Relaxed structures from a DFT study of Ru on Ge's site in GeO2 (P3121)

They can include metastable forms and reference structures, such as a clean host or a free molecule. Learned potentials proposed many of the starting structures, and made any amorphous part.

A periodic cell (Ge23O48Ru, charge +4), relaxed in HSE06:
72
Lattice="-4.9875 -8.6387 0 -9.9751 0 0 0 0 -11.3487" pbc="T T T"
Ge -8.625 -6.255 -11.309
Ge -1.116 -1.874 -11.31
O -4.206 -4.469 -10.921
O -9.158 -4.66 -10.811
O -1.77 -0.349 -10.834
O -6.74 -0.459 -10.724
O -13.618 -7.307 -9.961
O -8.757 -7.273 -9.901
O -6.31 -3.023 -9.941
O -11.109 -2.863 -9.861
Ge -10.257 -4.313 -9.539
Ge -5.226 -4.342 -9.498
Ru -12.721 -8.564 -9.416
Ge -7.748 -8.616 -9.439
O -11.273 -5.704 -9.135
O -6.146 -5.739 -9.07
O -3.807 -1.29 -8.986
O -8.727 -1.126 -8.915
O -6.707 -8.26 -8.077
O -11.747 -8.097 -8.121
O -4.251 -3.943 -8.133
O -9.543 -4.368 -7.866
Ge -6.047 -6.723 -7.629
Ge -3.693 -2.376 -7.627
Ge -10.883 -6.203 -7.528
O -4.394 -6.916 -7.107
O -2.079 -2.635 -7.057
O -9.494 -7.022 -6.942
O -7.084 -3.017 -6.772
Ge -8.747 -3.412 -6.617
O -6.933 -6.01 -6.286
O -11.939 -5.808 -6.256
O -4.604 -1.725 -6.298
O -9.559 -1.967 -6.166
Ge -8.485 -6.405 -5.658
Ge -13.557 -6.224 -5.723
Ge -1.268 -1.976 -5.687
Ge -6.138 -2.059 -5.6
O -9.081 -4.668 -5.265
O -6.827 -0.515 -5.227
O -1.769 -0.404 -5.175
O -4.224 -4.711 -5.138
O -13.643 -7.266 -4.343
O -11.334 -3.08 -4.322
O -8.67 -7.307 -4.213
O -6.119 -2.97 -4.1
Ge -5.238 -4.413 -3.778
Ge -10.216 -4.275 -3.799
Ge -2.715 -0.056 -3.76
Ge -7.727 -0.003 -3.826
O -11.006 -5.77 -3.519
O -6.306 -5.67 -3.294
O -3.717 -1.419 -3.318
O -8.788 -1.278 -3.294
O -6.748 -8.319 -2.358
O -11.731 -8.225 -2.438
O -9.23 -3.877 -2.446
O -4.147 -4.046 -2.273
Ge -11.049 -6.685 -2.026
Ge -6.221 -6.737 -1.899
Ge -8.662 -2.315 -1.913
Ge -3.575 -2.324 -1.861
O -4.538 -6.777 -1.424
O -7.021 -2.6 -1.39
O -9.529 -6.967 -1.267
O -1.998 -2.661 -1.258
Ge -3.701 -5.351 -0.95
O -12.002 -5.724 -0.89
O -7.018 -6.001 -0.553
O -4.531 -1.666 -0.568
O -9.458 -1.652 -0.511
Ge -6.096 -2.13 -0.044

A periodic cell (Ge23O48Ru, charge +3, net moment 1 μB), relaxed in HSE06:
72
Lattice="-4.9875 -8.6387 0 -9.9751 0 0 0 0 -11.3487" pbc="T T T"
Ge -8.649 -6.267 -11.317
Ge -11.061 -1.94 -11.272
O -4.182 -4.453 -10.884
O -9.258 -4.716 -10.826
O -6.733 -0.408 -10.828
O -1.734 -0.398 -10.826
O -13.768 -7.438 -10.017
O -8.776 -7.336 -9.95
O -6.271 -2.963 -9.92
O -11.141 -2.94 -9.845
Ge -5.224 -4.299 -9.478
Ru -7.795 -0.014 -9.462
Ge -2.749 -0.002 -9.46
Ge -10.209 -4.336 -9.431
O -6.154 -5.697 -9.073
O -11.268 -5.655 -8.978
O -3.774 -1.319 -8.975
O -8.819 -1.18 -8.886
O -11.714 -8.238 -8.106
O -6.737 -8.235 -8.087
O -4.264 -3.929 -8.087
O -9.144 -4.167 -8.046
Ge -6.081 -6.696 -7.644
Ge -11.104 -6.611 -7.551
Ge -3.655 -2.377 -7.599
O -4.455 -6.917 -7.074
O -9.506 -6.991 -7.019
O -2.034 -2.642 -7.037
O -6.999 -2.939 -6.679
Ge -8.673 -3.307 -6.65
O -6.971 -5.985 -6.305
O -11.978 -6.008 -6.203
O -4.515 -1.687 -6.247
O -9.526 -1.915 -6.11
Ge -8.551 -6.352 -5.729
Ge -3.64 -6.277 -5.676
Ge -1.242 -1.951 -5.668
Ge -6.055 -1.982 -5.538
O -9.114 -4.62 -5.323
O -6.757 -0.445 -5.155
O -1.765 -0.379 -5.181
O -4.207 -4.733 -5.088
O -13.75 -7.336 -4.307
O -8.693 -7.267 -4.274
O -11.322 -3.043 -4.295
O -6.031 -2.894 -4.04
Ge -7.715 -8.635 -3.785
Ge -10.201 -4.262 -3.83
Ge -7.74 -0.001 -3.783
Ge -5.211 -4.373 -3.734
O -11.027 -5.738 -3.525
O -6.335 -5.586 -3.263
O -3.698 -1.371 -3.3
O -8.743 -1.321 -3.26
O -9.195 -3.913 -2.475
O -6.753 -8.253 -2.39
O -11.754 -8.185 -2.408
O -4.118 -4.017 -2.246
Ge -11.048 -6.651 -2.027
Ge -6.23 -6.683 -1.896
Ge -8.616 -2.374 -1.886
Ge -3.554 -2.285 -1.844
O -4.539 -6.722 -1.452
O -6.983 -2.66 -1.354
O -9.504 -6.95 -1.327
O -1.975 -2.648 -1.264
O -11.988 -5.696 -0.88
Ge -3.687 -5.329 -0.914
O -4.513 -1.64 -0.56
O -7.025 -6.004 -0.522
O -9.431 -1.726 -0.489
Ge -6.103 -2.036 -0.019

A periodic cell (Ge23O48Ru, charge +2, net moment 2 μB), relaxed in HSE06:
72
Lattice="-4.9875 -8.6387 0 -9.9751 0 0 0 0 -11.3487" pbc="T T T"
Ge -8.702 -6.257 -11.306
Ge -6.153 -1.996 -11.335
Ge -1.146 -1.923 -11.301
O -4.246 -4.465 -10.869
O -9.295 -4.697 -10.834
O -6.734 -0.38 -10.811
O -1.79 -0.378 -10.848
O -13.833 -7.342 -9.967
O -8.779 -7.297 -9.913
O -11.214 -2.93 -9.882
O -6.286 -2.945 -9.892
Ru -12.803 -8.519 -9.462
Ge -7.728 -8.599 -9.44
Ge -10.221 -4.274 -9.428
Ge -5.228 -4.257 -9.424
O -6.18 -5.624 -8.971
O -11.226 -5.601 -8.909
O -3.748 -1.275 -8.912
O -8.663 -1.334 -8.849
O -11.713 -8.176 -8.068
O -6.666 -8.213 -8.113
O -9.156 -3.933 -8.082
O -4.2 -3.891 -8.08
Ge -6.066 -6.677 -7.578
Ge -3.561 -2.358 -7.561
Ge -11.023 -6.602 -7.512
Ge -8.526 -2.469 -7.43
O -4.407 -6.899 -7.083
O -1.918 -2.626 -7.063
O -9.403 -6.935 -7.035
O -6.885 -2.663 -6.944
O -6.9 -6.056 -6.181
O -9.416 -1.724 -6.156
O -4.391 -1.734 -6.155
O -11.914 -6.049 -6.144
Ge -13.559 -6.325 -5.657
Ge -11.072 -1.984 -5.671
Ge -8.536 -6.304 -5.648
Ge -6.005 -1.978 -5.587
O -9.135 -4.748 -5.156
O -1.719 -0.447 -5.159
O -4.165 -4.793 -5.053
O -6.676 -0.457 -5.1
O -13.745 -7.417 -4.32
O -8.732 -7.394 -4.299
O -11.21 -3.051 -4.306
O -6.101 -3.006 -4.169
Ge -10.178 -4.356 -3.815
Ge -5.241 -4.439 -3.757
Ge -7.73 -0.066 -3.766
Ge -2.751 -0.092 -3.816
O -11.193 -5.702 -3.394
O -6.366 -5.646 -3.275
O -3.739 -1.453 -3.31
O -8.734 -1.39 -3.27
O -6.816 -8.311 -2.387
O -11.804 -8.231 -2.357
O -9.276 -3.961 -2.375
O -4.196 -4.066 -2.23
Ge -11.135 -6.681 -1.963
Ge -6.298 -6.737 -1.907
Ge -8.661 -2.419 -1.871
Ge -3.618 -2.345 -1.841
O -4.615 -6.774 -1.422
O -9.582 -6.974 -1.278
O -7.025 -2.663 -1.313
O -2.033 -2.679 -1.262
Ge -3.771 -5.387 -0.867
O -12.086 -5.793 -0.765
O -4.554 -1.663 -0.559
O -7.086 -6.025 -0.544
O -9.493 -1.698 -0.513

A periodic cell (Ge23O48Ru, charge +1, net moment 1 μB), relaxed in HSE06:
72
Lattice="-4.9875 -8.6387 0 -9.9751 0 0 0 0 -11.3487" pbc="T T T"
Ge -13.525 -6.351 -11.329
O -6.829 -0.473 -10.953
O -9.225 -4.752 -10.859
O -4.198 -4.832 -10.787
O -1.695 -0.398 -10.81
O -8.75 -7.351 -9.994
O -11.24 -3.01 -9.986
O -6.205 -3.007 -10.008
O -13.583 -7.38 -9.867
Ge -7.707 -8.634 -9.456
Ge -10.24 -4.34 -9.52
Ge -5.217 -4.35 -9.461
Ru -7.625 -0.206 -9.338
O -11.274 -5.625 -8.962
O -3.75 -1.306 -8.963
O -6.252 -5.636 -8.934
O -8.918 -1.32 -8.85
O -11.522 -8.237 -8.087
O -6.744 -8.219 -8.064
O -9.258 -3.983 -8.107
O -4.263 -3.901 -8.079
Ge -3.638 -2.362 -7.583
Ge -6.112 -6.687 -7.547
Ge -11.046 -6.587 -7.543
Ge -8.709 -2.494 -7.456
O -7.016 -2.523 -7.109
O -9.419 -6.86 -7.048
O -4.468 -6.938 -7.034
O -2.007 -2.592 -7.033
O -11.956 -6.056 -6.181
O -6.942 -5.999 -6.176
O -4.515 -1.7 -6.23
O -9.52 -1.776 -6.124
Ge -3.63 -6.273 -5.657
Ge -8.58 -6.222 -5.652
Ge -6.139 -1.954 -5.688
Ge -1.211 -1.947 -5.627
O -9.248 -4.686 -5.182
O -4.227 -4.723 -5.164
O -6.79 -0.429 -5.183
O -1.763 -0.38 -5.148
O -13.727 -7.319 -4.274
O -8.742 -7.279 -4.284
O -6.279 -3.051 -4.347
O -11.308 -3.027 -4.27
Ge -7.723 -8.587 -3.765
Ge -10.236 -4.307 -3.787
Ge -5.22 -4.317 -3.791
Ge -7.728 -0.001 -3.775
O -11.229 -5.635 -3.276
O -3.75 -1.276 -3.29
O -6.197 -5.64 -3.239
O -8.763 -1.289 -3.241
O -11.679 -8.247 -2.432
O -6.729 -8.216 -2.389
O -9.231 -3.909 -2.425
O -4.233 -3.879 -2.423
Ge -11.06 -6.708 -1.919
Ge -6.074 -6.696 -1.86
Ge -8.608 -2.381 -1.897
Ge -3.573 -2.352 -1.939
O -9.42 -6.943 -1.399
O -6.948 -2.644 -1.434
O -1.941 -2.576 -1.398
O -4.452 -7.013 -1.308
O -11.903 -6.083 -0.519
O -6.936 -6.032 -0.499
O -9.42 -1.77 -0.478
O -4.429 -1.716 -0.548
Ge -6.061 -2.02 -0.089
Ge -8.583 -6.289 -0.019
Ge -11.087 -1.938 -0.009

A periodic cell (Ge23O48Ru), relaxed in HSE06:
72
Lattice="-4.9875 -8.6387 0 -9.9751 0 0 0 0 -11.3487" pbc="T T T"
Ge -13.541 -6.384 -11.266
Ge -11.059 -1.954 -11.34
O -6.801 -0.474 -11.043
O -9.232 -4.765 -10.838
O -4.222 -4.824 -10.807
O -1.701 -0.417 -10.826
O -8.741 -7.366 -10.008
O -11.244 -3.033 -9.984
O -6.195 -2.982 -10.019
O -13.69 -7.438 -9.908
Ge -10.243 -4.359 -9.485
Ge -5.218 -4.332 -9.475
Ge -2.705 0 -9.462
Ru -7.554 -0.247 -9.378
O -3.726 -1.315 -8.966
O -11.284 -5.639 -8.945
O -6.269 -5.602 -8.928
O -9.009 -1.178 -8.743
O -6.765 -8.199 -8.059
O -9.261 -3.955 -8.098
O -4.261 -3.895 -8.087
O -11.483 -8.288 -8.036
Ge -6.107 -6.673 -7.561
Ge -3.638 -2.359 -7.577
Ge -11.079 -6.651 -7.544
Ge -8.73 -2.414 -7.514
O -9.427 -6.832 -7.052
O -7.036 -2.55 -7.119
O -4.471 -6.917 -7.036
O -2.012 -2.594 -7.013
O -11.957 -6.048 -6.173
O -6.94 -6.005 -6.176
O -4.528 -1.702 -6.233
O -9.499 -1.843 -6.068
Ge -3.63 -6.268 -5.66
Ge -8.584 -6.215 -5.666
Ge -6.168 -1.949 -5.725
Ge -1.192 -1.967 -5.611
O -4.234 -4.718 -5.172
O -6.809 -0.427 -5.189
O -9.242 -4.693 -5.147
O -1.739 -0.392 -5.142
O -6.275 -3.025 -4.356
O -13.744 -7.323 -4.28
O -8.734 -7.287 -4.301
O -11.323 -3.043 -4.251
Ge -7.703 -8.576 -3.772
Ge -10.243 -4.32 -3.768
Ge -5.222 -4.292 -3.802
Ge -7.74 -0.002 -3.779
O -11.242 -5.64 -3.255
O -3.716 -1.269 -3.282
O -6.206 -5.604 -3.238
O -8.766 -1.288 -3.219
O -11.674 -8.25 -2.452
O -4.2 -3.874 -2.456
O -6.712 -8.187 -2.401
O -9.235 -3.915 -2.41
Ge -11.093 -6.712 -1.89
Ge -6.055 -6.667 -1.863
Ge -8.588 -2.394 -1.887
Ge -3.531 -2.361 -1.944
O -6.927 -2.691 -1.455
O -9.439 -6.942 -1.397
O -1.899 -2.579 -1.402
O -4.433 -6.952 -1.338
O -4.399 -1.75 -0.558
O -11.923 -6.076 -0.502
O -6.949 -6.026 -0.509
O -9.392 -1.793 -0.459
Ge -6.049 -2.008 -0.119
Ge -8.593 -6.292 -0.023

A periodic cell (Ge23O48Ru, charge -1, net moment 1 μB), relaxed in HSE06:
72
Lattice="-4.9875 -8.6387 0 -9.9751 0 0 0 0 -11.3487" pbc="T T T"
Ge -13.592 -6.349 -11.252
Ge -10.971 -2 -11.282
O -6.514 -0.249 -11.173
O -9.199 -4.776 -10.755
O -4.287 -4.775 -10.834
O -1.601 -0.448 -10.801
O -8.701 -7.415 -10.055
O -11.255 -3.124 -9.986
O -6.171 -2.837 -10.038
O -13.769 -7.416 -9.93
Ru -7.707 -0.38 -9.6
Ge -5.263 -4.238 -9.503
Ge -2.652 -0.017 -9.48
Ge -10.248 -4.423 -9.403
O -11.285 -5.737 -8.967
O -3.645 -1.344 -8.982
O -6.34 -5.49 -8.937
O -9.16 -1.284 -8.653
O -11.636 -8.459 -8.101
O -6.783 -8.136 -8.07
O -4.278 -3.874 -8.104
O -9.319 -4.023 -7.987
Ge -11.164 -6.871 -7.636
Ge -6.182 -6.585 -7.586
Ge -3.637 -2.354 -7.571
Ge -8.768 -2.444 -7.459
O -9.505 -6.941 -7.074
O -4.561 -6.862 -7.056
O -7.079 -2.68 -7.042
O -2.037 -2.623 -6.949
O -4.561 -1.651 -6.275
O -11.977 -6.17 -6.242
O -7.053 -5.969 -6.204
O -9.486 -1.929 -5.947
Ge -3.641 -6.284 -5.71
Ge -8.699 -6.244 -5.707
Ge -6.186 -1.958 -5.738
Ge -1.192 -1.982 -5.568
O -4.183 -4.713 -5.194
O -6.856 -0.455 -5.198
O -9.323 -4.734 -5.122
O -1.736 -0.39 -5.144
O -13.793 -7.336 -4.324
O -8.78 -7.317 -4.33
O -6.179 -2.984 -4.325
O -11.339 -3.023 -4.178
Ge -12.755 -8.624 -3.794
Ge -7.716 -8.568 -3.787
Ge -5.139 -4.272 -3.807
Ge -10.24 -4.293 -3.707
O -3.674 -1.287 -3.264
O -11.263 -5.575 -3.175
O -6.177 -5.545 -3.25
O -8.778 -1.234 -3.131
O -11.651 -8.201 -2.527
O -4.058 -3.904 -2.491
O -6.734 -8.136 -2.423
O -9.156 -3.876 -2.403
Ge -6.062 -6.626 -1.888
Ge -3.409 -2.394 -1.943
Ge -11.127 -6.699 -1.844
Ge -8.497 -2.369 -1.84
O -9.458 -6.888 -1.395
O -4.446 -6.92 -1.356
O -6.823 -2.617 -1.447
O -1.761 -2.56 -1.407
O -11.978 -6.024 -0.496
O -6.965 -5.987 -0.541
O -4.248 -1.82 -0.54
O -9.284 -1.815 -0.365
Ge -5.938 -1.833 -0.136
Ge -8.593 -6.282 -0.015

A periodic cell (Ge23O48Ru, charge -2, net moment 2 μB), relaxed in HSE06:
72
Lattice="-4.9875 -8.6387 0 -9.9751 0 0 0 0 -11.3487" pbc="T T T"
Ge -8.545 -6.273 -11.333
Ge -11.105 -1.978 -11.317
Ge -6.159 -1.861 -11.26
Ge -13.316 -6.375 -11.111
O -9.137 -4.73 -10.791
O -1.838 -0.482 -10.805
O -6.805 -0.349 -10.836
O -4.118 -4.806 -10.735
O -8.791 -7.379 -10.012
O -11.197 -3.056 -9.968
O -6.185 -3.043 -9.981
Ru -13.274 -8.335 -9.671
Ge -5.191 -4.356 -9.454
Ge -10.143 -4.33 -9.42
Ge -2.837 -0.067 -9.438
O -4.894 -7.691 -9.188
O -8.686 -1.583 -9.054
O -11.228 -5.609 -8.988
O -6.309 -5.538 -8.86
O -3.848 -1.394 -8.946
O -12.044 -8.128 -8.175
O -7.041 -8.277 -7.959
O -9.233 -4.013 -7.976
O -4.223 -3.954 -8.033
Ge -5.994 -6.868 -7.746
Ge -11.24 -6.706 -7.629
Ge -8.555 -2.427 -7.599
Ge -3.647 -2.402 -7.534
O -9.625 -7.014 -7.027
O -6.941 -2.675 -6.973
O -1.988 -2.567 -7.04
O -4.533 -7.045 -6.806
O -6.951 -6.164 -6.353
O -12.02 -5.928 -6.255
O -9.414 -1.758 -6.212
O -4.471 -1.743 -6.144
Ge -8.563 -6.345 -5.81
Ge -11.048 -1.962 -5.688
Ge -3.628 -6.222 -5.61
Ge -6.121 -1.961 -5.633
O -9.08 -4.777 -5.199
O -4.237 -4.677 -5.091
O -6.722 -0.404 -5.14
O -1.629 -0.442 -5.076
O -8.665 -7.354 -4.368
O -11.165 -3.078 -4.356
O -13.599 -7.219 -4.172
O -6.255 -2.985 -4.221
Ge -10.092 -4.351 -3.86
Ge -12.631 -8.585 -3.732
Ge -7.631 -8.594 -3.748
Ge -5.22 -4.287 -3.709
O -11.08 -5.683 -3.369
O -6.159 -5.63 -3.158
O -8.687 -1.24 -3.227
O -3.695 -1.238 -3.21
O -11.59 -8.206 -2.393
O -6.642 -8.186 -2.372
O -9.181 -3.861 -2.45
O -4.233 -3.834 -2.361
Ge -11.017 -6.631 -1.905
Ge -8.581 -2.334 -1.873
Ge -5.946 -6.693 -1.772
Ge -3.631 -2.3 -1.83
O -9.364 -6.865 -1.402
O -1.985 -2.587 -1.353
O -6.971 -2.595 -1.305
O -4.346 -6.941 -1.212
O -11.878 -5.804 -0.668
O -9.495 -1.665 -0.542
O -4.503 -1.656 -0.483
O -6.89 -6.058 -0.445

A periodic cell (Ge23O48Ru, charge -3, net moment 1 μB), relaxed in HSE06:
72
Lattice="-4.9875 -8.6387 0 -9.9751 0 0 0 0 -11.3487" pbc="T T T"
Ge -13.602 -6.335 -11.26
Ge -6.196 -1.811 -11.173
O -4.268 -4.739 -10.877
O -9.227 -4.611 -10.857
O -1.85 -0.32 -10.925
O -6.493 -0.253 -10.512
O -13.795 -7.409 -9.97
O -8.724 -7.22 -9.981
O -11.216 -2.871 -9.986
O -6.234 -3.026 -9.912
Ge -7.757 -8.578 -9.498
Ge -5.194 -4.33 -9.475
Ge -10.164 -4.154 -9.414
O -8.69 -1.628 -9.183
O -11.297 -5.368 -8.997
O -3.749 -1.275 -8.983
Ru -12.537 -8.576 -8.895
O -6.211 -5.631 -8.929
O -6.719 -8.237 -8.149
O -4.164 -3.905 -8.141
O -9.169 -3.966 -8.03
Ge -11.261 -6.791 -7.912
Ge -6.106 -6.714 -7.573
Ge -8.357 -2.402 -7.64
Ge -3.612 -2.349 -7.604
O -7.094 -0.962 -7.356
O -9.564 -6.916 -7.214
O -1.98 -2.582 -7.081
O -4.487 -6.987 -7.015
O -7.07 -3.241 -6.68
O -11.93 -6.054 -6.332
O -9.409 -1.74 -6.287
O -4.518 -1.734 -6.277
O -7.028 -6.182 -6.21
Ge -6.235 -1.902 -5.873
Ge -8.729 -6.325 -5.834
Ge -11.01 -1.969 -5.752
Ge -13.511 -6.275 -5.717
O -9.216 -4.798 -5.152
O -4.221 -4.758 -5.197
O -1.712 -0.461 -5.174
O -6.501 -0.386 -4.966
O -8.79 -7.386 -4.426
O -11.196 -3.025 -4.358
O -13.654 -7.326 -4.32
O -6.11 -2.835 -4.282
Ge -5.214 -4.223 -3.863
Ge -12.629 -8.621 -3.767
Ge -7.72 -8.62 -3.85
Ge -10.19 -4.328 -3.812
O -11.229 -5.608 -3.256
O -6.236 -5.525 -3.294
O -8.684 -1.3 -3.316
O -3.738 -1.241 -3.219
O -6.73 -8.119 -2.498
O -4.205 -3.877 -2.467
O -9.218 -3.86 -2.43
O -11.792 -8.173 -2.294
Ge -6.094 -6.601 -1.933
Ge -8.621 -2.309 -1.9
Ge -3.69 -2.335 -1.863
Ge -11.141 -6.632 -1.843
O -4.48 -6.857 -1.378
O -9.483 -6.839 -1.361
O -2.05 -2.566 -1.336
O -7.048 -2.496 -1.212
O -9.571 -1.531 -0.684
O -6.993 -5.959 -0.577
O -11.999 -5.949 -0.515
O -4.571 -1.704 -0.512
Ge -8.623 -6.152 -0.006
Ge -1.152 -1.851 -0.019

A periodic cell (Ge23O48Ru, charge -4, net moment 2 μB), relaxed in HSE06:
72
Lattice="-4.9875 -8.6387 0 -9.9751 0 0 0 0 -11.3487" pbc="T T T"
Ge -6.147 -1.765 -11.26
Ge -13.629 -6.359 -11.228
O -4.274 -4.736 -10.895
O -1.817 -0.351 -10.932
O -9.229 -4.628 -10.837
O -6.538 -0.22 -10.765
O -8.706 -7.242 -9.988
O -6.232 -2.992 -9.988
O -11.215 -2.909 -9.998
O -13.916 -7.367 -9.92
Ge -7.727 -8.592 -9.51
Ge -5.21 -4.29 -9.511
Ge -10.151 -4.165 -9.376
O -8.8 -1.647 -9.097
O -11.305 -5.36 -8.966
O -3.724 -1.273 -8.972
O -6.257 -5.557 -8.922
Ru -12.625 -8.529 -8.782
O -6.711 -8.201 -8.161
O -4.181 -3.882 -8.163
O -9.129 -4.033 -8.003
Ge -11.356 -6.788 -7.868
Ge -6.141 -6.66 -7.584
Ge -8.318 -2.449 -7.625
Ge -3.604 -2.346 -7.592
O -6.919 -1.171 -7.472
O -9.636 -6.945 -7.185
O -1.958 -2.571 -7.091
O -4.547 -6.913 -6.977
O -7.128 -3.32 -6.534
O -11.964 -5.96 -6.282
O -9.369 -1.749 -6.258
O -7.087 -6.197 -6.213
O -4.486 -1.781 -6.23
Ge -6.236 -1.922 -5.896
Ge -8.783 -6.339 -5.833
Ge -10.98 -1.966 -5.761
Ge -13.548 -6.222 -5.7
O -4.273 -4.713 -5.188
O -1.683 -0.452 -5.189
O -9.253 -4.825 -5.12
O -6.571 -0.363 -5.065
O -8.806 -7.415 -4.426
O -11.202 -3.017 -4.362
O -13.682 -7.299 -4.316
O -6.08 -2.75 -4.223
Ge -7.7 -8.622 -3.868
Ge -12.645 -8.609 -3.815
Ge -10.216 -4.324 -3.787
Ge -5.226 -4.169 -3.836
O -6.252 -5.471 -3.264
O -8.693 -1.281 -3.321
O -11.256 -5.586 -3.201
O -3.673 -1.266 -3.224
O -6.715 -8.095 -2.524
O -4.137 -3.897 -2.484
O -11.765 -8.182 -2.364
O -9.211 -3.848 -2.435
Ge -6.091 -6.582 -1.934
Ge -3.599 -2.367 -1.873
Ge -8.568 -2.307 -1.918
Ge -11.162 -6.658 -1.817
O -4.482 -6.856 -1.38
O -9.49 -6.832 -1.362
O -1.95 -2.581 -1.361
O -6.984 -2.547 -1.288
O -9.503 -1.545 -0.672
O -6.997 -5.975 -0.569
O -12.024 -5.981 -0.492
O -4.472 -1.768 -0.52
Ge -8.63 -6.162 0
Ge -1.083 -1.873 -0.01

A periodic cell (Ge23O48Ru, charge -2, net moment 4 μB), relaxed in HSE06:
72
Lattice="-4.9875 -8.6387 0 -9.9751 0 0 0 0 -11.3487" pbc="T T T"
Ge -13.584 -6.301 -11.296
Ge -6.09 -1.853 -11.309
O -9.263 -4.7 -10.854
O -4.245 -4.732 -10.865
O -1.732 -0.366 -10.896
O -6.602 -0.337 -10.741
O -8.721 -7.308 -10.013
O -11.218 -2.957 -9.994
O -6.258 -3.033 -10.015
O -13.721 -7.297 -9.91
Ge -7.705 -8.623 -9.511
Ge -5.223 -4.314 -9.491
Ge -10.185 -4.245 -9.419
Ru -12.616 -8.582 -8.976
O -8.982 -1.343 -8.953
O -3.722 -1.298 -8.99
O -6.245 -5.609 -8.938
O -11.292 -5.46 -8.921
O -6.727 -8.22 -8.135
O -9.107 -3.9 -8.123
O -4.225 -3.888 -8.13
Ge -11.319 -6.783 -7.725
O -6.886 -1.1 -7.685
Ge -6.15 -6.682 -7.572
Ge -8.415 -2.348 -7.573
Ge -3.619 -2.349 -7.597
O -9.625 -6.955 -7.146
O -1.986 -2.586 -7.06
O -4.533 -6.913 -6.992
O -7.179 -3.185 -6.564
O -4.518 -1.731 -6.257
O -7.083 -6.15 -6.218
O -11.999 -6.015 -6.237
O -9.418 -1.696 -6.224
Ge -8.763 -6.322 -5.791
Ge -6.209 -1.936 -5.82
Ge -3.632 -6.228 -5.66
Ge -11.041 -1.931 -5.73
O -9.301 -4.785 -5.192
O -4.278 -4.693 -5.173
O -6.727 -0.373 -5.179
O -1.73 -0.406 -5.197
O -8.822 -7.377 -4.387
O -13.725 -7.291 -4.278
O -11.209 -2.977 -4.331
O -6.073 -2.76 -4.208
Ge -12.688 -8.615 -3.814
Ge -7.714 -8.596 -3.844
Ge -10.209 -4.294 -3.805
Ge -5.203 -4.174 -3.788
O -8.722 -1.273 -3.277
O -11.248 -5.566 -3.238
O -6.229 -5.479 -3.243
O -3.688 -1.259 -3.234
O -6.712 -8.105 -2.504
O -9.166 -3.875 -2.466
O -11.719 -8.191 -2.424
O -4.128 -3.885 -2.438
Ge -11.116 -6.659 -1.887
Ge -6.091 -6.595 -1.917
Ge -8.546 -2.342 -1.913
Ge -3.561 -2.343 -1.881
O -9.463 -6.878 -1.396
O -6.923 -2.551 -1.354
O -1.91 -2.557 -1.382
O -4.483 -6.904 -1.347
O -9.414 -1.68 -0.56
O -11.966 -6.01 -0.525
O -6.982 -5.985 -0.547
O -4.424 -1.736 -0.507
Ge -8.62 -6.22 -0.018
Ge -11.033 -1.905 -0.003

A periodic cell (Ge23O48Ru, net moment 2 μB), relaxed in HSE06:
72
Lattice="-4.9875 -8.6387 0 -9.9751 0 0 0 0 -11.3487" pbc="T T T"
Ge -13.573 -6.311 -11.31
Ge -10.978 -1.981 -11.288
O -6.498 -0.294 -11.053
O -9.177 -4.758 -10.759
O -4.28 -4.783 -10.814
O -1.596 -0.433 -10.781
O -8.727 -7.414 -10.059
O -11.23 -3.093 -9.974
O -6.186 -2.878 -10.033
O -13.617 -7.382 -9.941
Ru -7.731 -0.377 -9.627
Ge -5.266 -4.271 -9.474
Ge -2.687 -0.022 -9.482
Ge -10.236 -4.41 -9.421
O -11.271 -5.735 -9.002
O -3.685 -1.35 -8.991
O -6.334 -5.533 -8.936
O -9.019 -1.332 -8.668
O -11.67 -8.451 -8.172
O -6.789 -8.168 -8.076
O -4.277 -3.886 -8.092
O -9.318 -4.019 -7.989
Ge -11.181 -6.846 -7.659
Ge -6.207 -6.617 -7.569
Ge -3.64 -2.357 -7.574
Ge -8.735 -2.492 -7.398
O -9.54 -6.972 -7.076
O -4.584 -6.897 -7.042
O -7.054 -2.695 -6.996
O -2.029 -2.605 -6.973
O -12.011 -6.17 -6.28
O -4.549 -1.653 -6.268
O -7.089 -5.982 -6.209
O -9.503 -1.862 -5.976
Ge -8.732 -6.256 -5.71
Ge -3.663 -6.289 -5.708
Ge -6.156 -1.963 -5.69
Ge -1.212 -1.952 -5.581
O -9.33 -4.719 -5.156
O -4.197 -4.716 -5.192
O -6.835 -0.449 -5.186
O -1.76 -0.364 -5.155
O -13.772 -7.323 -4.306
O -8.813 -7.31 -4.32
O -6.168 -2.982 -4.279
O -11.333 -2.997 -4.194
Ge -12.739 -8.616 -3.783
Ge -7.738 -8.561 -3.79
Ge -5.131 -4.284 -3.787
Ge -10.238 -4.272 -3.736
O -3.687 -1.292 -3.276
O -11.255 -5.574 -3.228
O -6.169 -5.559 -3.238
O -8.774 -1.23 -3.145
O -11.669 -8.199 -2.476
O -4.059 -3.91 -2.461
O -6.754 -8.149 -2.42
O -9.178 -3.865 -2.406
Ge -3.413 -2.384 -1.951
Ge -11.1 -6.671 -1.887
Ge -6.075 -6.645 -1.885
Ge -8.521 -2.358 -1.849
O -9.447 -6.872 -1.401
O -6.844 -2.594 -1.444
O -1.769 -2.549 -1.402
O -4.46 -6.964 -1.337
O -11.96 -6.005 -0.53
O -6.951 -5.997 -0.524
O -4.261 -1.792 -0.548
O -9.282 -1.779 -0.361
Ge -5.93 -1.899 -0.129
Ge -8.585 -6.275 -0.013
